Relaxed structures: TiRh

In TiRh, a fraction x of the Ti atoms was replaced by V. Every composition used one cell of 8 atoms with 4 of these sites, and the atoms and the lattice relaxed.

TiRh (P4/mmm), relaxed in r2SCAN (VASP):
{"group": "P4/mmm", "cell": {"a": 2.948, "c": 3.4}, "sites": [["Rh", "1d", 0.5, 0.5, 0.5], ["Ti", "1a", 0, 0, 0]]}

TiRh (P4/mmm), relaxed in PBEsol (GPAW):
{"group": "P4/mmm", "cell": {"a": 2.926, "c": 3.39}, "sites": [["Rh", "1d", 0.5, 0.5, 0.5], ["Ti", "1a", 0, 0, 0]]}

TiRh (P4/mmm), relaxed in SG4 (VASP):
{"group": "P4/mmm", "cell": {"a": 2.922, "c": 3.387}, "sites": [["Rh", "1d", 0.5, 0.5, 0.5], ["Ti", "1a", 0, 0, 0]]}

TiVRh2 (P4/mmm), relaxed in r2SCAN (VASP):
{"group": "P4/mmm", "cell": {"a": 3.996, "c": 3.535}, "sites": [["Rh", "2e", 0, 0.5, 0.5], ["Ti", "1c", 0.5, 0.5, 0], ["V", "1a", 0, 0, 0]]}

TiVRh2 (P4/mmm), relaxed in PBEsol (GPAW):
{"group": "P4/mmm", "cell": {"a": 3.957, "c": 3.55}, "sites": [["Rh", "2e", 0, 0.5, 0.5], ["Ti", "1c", 0.5, 0.5, 0], ["V", "1a", 0, 0, 0]]}

TiVRh2 (P4/mmm), relaxed in SG4 (VASP):
{"group": "P4/mmm", "cell": {"a": 3.955, "c": 3.538}, "sites": [["Rh", "2e", 0, 0.5, 0.5], ["Ti", "1c", 0.5, 0.5, 0], ["V", "1a", 0, 0, 0]]}

TiV3Rh4 (I4/mmm), unstable to distortion according to a learned potential, relaxed in PBEsol (GPAW):
{"group": "I4/mmm", "cell": {"a": 5.498, "c": 7.19}, "sites": [["Rh", "8f", 0.25, 0.25, 0.25], ["Ti", "2b", 0, 0, 0.5], ["V", "2a", 0, 0, 0], ["V", "4c", 0, 0.5, 0]]}

VRh (P4/mmm), relaxed in r2SCAN (VASP):
{"group": "P4/mmm", "cell": {"a": 2.721, "c": 3.632}, "sites": [["Rh", "1d", 0.5, 0.5, 0.5], ["V", "1a", 0, 0, 0]]}

VRh (P4/mmm), relaxed in SG4 (VASP):
{"group": "P4/mmm", "cell": {"a": 2.703, "c": 3.62}, "sites": [["Rh", "1d", 0.5, 0.5, 0.5], ["V", "1a", 0, 0, 0]]}
